Relaxed structures: TiReSi

In TiReSi, one Re atom in 9 was replaced by V, Mo or Ag. All runs used one cell of 27 atoms, in which the atoms and the lattice relaxed.

TiReSi (P31m), relaxed in PBEsol:
{"group": "P31m", "cell": {"a": 6.757, "c": 3.207}, "sites": [["Re", "3c", 0, 0.2626, 0.9999], ["Si", "1a", 0, 0, 0.4999], ["Si", "2b", "1/3", "2/3", 0.0001], ["Ti", "3c", 0, 0.5977, 0.5001]]}

TiReSi (started in P31m), relaxed in r2SCAN:
{"group": "P-62m", "cell": {"a": 6.777, "c": 3.229}, "sites": [["Re", "3f", 0, 0.2621, 0], ["Si", "1b", 0, 0, 0.5], ["Si", "2c", "1/3", "2/3", 0], ["Ti", "3g", 0, 0.5974, 0.5]]}

V substituting for Re in TiReSi (P31m), 1 in 9, relaxed in PBEsol:
27
Lattice="-3.382 5.8514 3.2041 -3.3769 -5.8489 3.2049 6.7584 -0.0032 3.2041" pbc="T T T"
Si -0.006 -0.01 1.614
Si 0.004 -3.891 3.203
Si -3.372 -1.942 3.203
V -0.897 -1.554 3.2
Re 1.775 -0.001 3.208
Re -0.889 1.537 3.208
Si 3.376 1.953 3.212
Si 0.003 3.9 3.212
Ti -2.015 -3.49 4.804
Ti 1.359 -2.354 4.812
Ti -2.719 0 4.812
Si -0.014 -0.025 4.79
Ti 4.045 -0.004 4.803
Ti 1.346 2.331 4.805
Ti -2.026 3.501 4.803
Re 2.489 -4.313 6.414
Re -0.884 -1.531 6.413
Re -4.979 -0.001 6.414
Re 1.768 0.003 6.402
Re -0.881 1.533 6.402
Si 3.377 1.949 6.401
Si -0.001 3.899 6.401
Re 2.493 4.318 6.41
Ti 1.357 -2.346 8.008
Ti -2.71 0.002 8.008
Si 0.005 0.009 8.016
Ti 1.367 2.368 8.013

V substituting for Re in TiReSi (P31m), 1 in 9, relaxed in r2SCAN:
27
Lattice="-3.3941 5.8679 3.2285 -3.3853 -5.8636 3.2297 6.7788 -0.0054 3.2285" pbc="T T T"
Si -0.005 -0.008 1.625
Si 0.006 -3.902 3.229
Si -3.382 -1.945 3.229
V -0.9 -1.558 3.224
Re 1.776 -0.004 3.233
Re -0.892 1.536 3.233
Si 3.383 1.957 3.238
Si 0.003 3.908 3.238
Ti -2.018 -3.495 4.837
Ti 1.371 -2.365 4.849
Ti -2.733 0.004 4.849
Si -0.014 -0.025 4.829
Ti 4.052 0.001 4.839
Ti 1.347 2.334 4.842
Ti -2.026 3.51 4.839
Si 3.386 1.954 6.448
Si 0 3.909 6.448
Re 2.498 -4.329 6.462
Re -0.885 -1.532 6.461
Re -4.997 -0.001 6.462
Re 1.77 0.002 6.452
Re -0.883 1.534 6.452
Re 2.501 4.331 6.459
Ti 1.359 -2.354 8.069
Ti -2.718 0 8.069
Si 0.005 0.008 8.077
Ti 1.374 2.379 8.078

Mo substituting for Re in TiReSi (P31m), 1 in 9, relaxed in PBEsol:
27
Lattice="-3.3796 5.8625 3.21 -3.3873 -5.867 3.21 6.7669 0.0044 3.21" pbc="T T T"
Si 0.004 0.006 1.602
Si 3.383 -1.952 3.213
Mo -0.892 -1.546 3.208
Re 1.784 0.007 3.211
Re -0.886 1.549 3.211
Si -3.382 1.953 3.213
Ti -2.024 -3.506 4.811
Ti 1.348 -2.358 4.814
Ti -2.716 -0.012 4.814
Si 0.002 0.003 4.814
Ti 4.048 0.004 4.815
Ti 1.361 2.358 4.816
Ti -2.021 3.507 4.815
Re 2.483 -4.323 6.418
Si -0.006 -3.906 6.42
Si -3.38 -1.958 6.42
Si 3.364 -1.956 6.417
Re -0.886 -1.535 6.424
Re -4.985 -0.011 6.418
Re 1.775 0.005 6.422
Re -0.883 1.54 6.422
Si -3.376 1.935 6.417
Re 2.499 4.329 6.418
Ti 1.351 -2.357 8.026
Ti -2.717 -0.009 8.026
Si 0.002 0.003 8.029
Ti 1.363 2.36 8.028

Mo substituting for Re in TiReSi (P31m), 1 in 9, relaxed in r2SCAN:
27
Lattice="-3.3892 5.8788 3.2349 -3.3965 -5.883 3.2349 6.7858 0.0042 3.2349" pbc="T T T"
Si 0.004 0.007 1.614
Si 3.393 -1.958 3.238
Mo -0.893 -1.547 3.233
Re 1.786 0.007 3.235
Re -0.887 1.55 3.235
Si -3.392 1.959 3.238
Ti -2.029 -3.514 4.847
Ti 1.352 -2.366 4.851
Ti -2.724 -0.012 4.851
Si 0.003 0.005 4.853
Ti 4.058 0.005 4.852
Ti 1.365 2.365 4.853
Ti -2.025 3.516 4.852
Re 2.492 -4.338 6.467
Si -0.006 -3.917 6.47
Si -3.389 -1.964 6.47
Si 3.372 -1.961 6.467
Re -0.887 -1.536 6.474
Re -5.002 -0.011 6.467
Re 1.777 0.006 6.472
Re -0.884 1.542 6.472
Si -3.384 1.939 6.467
Re 2.508 4.344 6.467
Ti 1.354 -2.365 8.089
Ti -2.725 -0.01 8.089
Si 0.002 0.003 8.091
Ti 1.367 2.368 8.091

Ag substituting for Re in TiReSi (P31m), 1 in 9, relaxed in PBEsol:
27
Lattice="-3.3663 5.8597 3.2291 -3.3908 -5.8731 3.2277 6.7578 0.0146 3.2291" pbc="T T T"
Si -0.011 -0.019 1.609
Ag -0.926 -1.603 3.226
Re 1.778 0.017 3.233
Re -0.875 1.548 3.233
Ti 4.016 0.041 4.823
Ti 1.354 2.345 4.84
Ti -1.972 3.498 4.823
Ti -2.057 -3.563 4.887
Ti 1.384 -2.369 4.855
Ti -2.744 0.015 4.855
Si -0.011 -0.02 4.851
Si 3.387 1.985 6.446
Si 0.026 3.926 6.446
Re 2.512 4.351 6.416
Re 2.488 -4.313 6.458
Si -0.008 -3.886 6.462
Si -3.361 -1.95 6.462
Si 3.325 -1.955 6.463
Re -0.879 -1.523 6.507
Re -4.979 -0.002 6.458
Re 1.78 0.03 6.455
Re -0.864 1.556 6.455
Si -3.355 1.902 6.463
Ti 1.345 2.329 8.019
Ti 1.349 -2.342 8.077
Ti -2.703 -0.003 8.077
Si 0.014 0.024 8.073

Ag substituting for Re in TiReSi (P31m), 1 in 9, relaxed in r2SCAN:
27
Lattice="-3.3766 5.8748 3.2566 -3.399 -5.8873 3.2559 6.776 0.0132 3.2566" pbc="T T T"
Si -0.009 -0.015 1.611
Ag -0.921 -1.596 3.248
Re 1.772 0.013 3.261
Re -0.875 1.541 3.261
Ti -2.06 -3.568 4.928
Ti 1.386 -2.378 4.897
Ti -2.752 0.011 4.897
Si -0.011 -0.018 4.903
Ti 4.022 0.043 4.865
Ti 1.358 2.352 4.883
Ti -1.974 3.505 4.865
Re 2.496 -4.326 6.51
Si -0.011 -3.898 6.518
Si -3.37 -1.958 6.518
Si 3.332 -1.962 6.519
Re -4.995 -0.002 6.51
Re 1.783 0.03 6.513
Re -0.865 1.559 6.513
Si -3.365 1.905 6.519
Si 3.397 1.99 6.502
Si 0.025 3.937 6.502
Re 2.52 4.365 6.467
Re -0.879 -1.523 6.569
Ti 1.35 -2.352 8.147
Ti -2.711 -0.007 8.147
Si 0.014 0.024 8.143
Ti 1.35 2.338 8.088
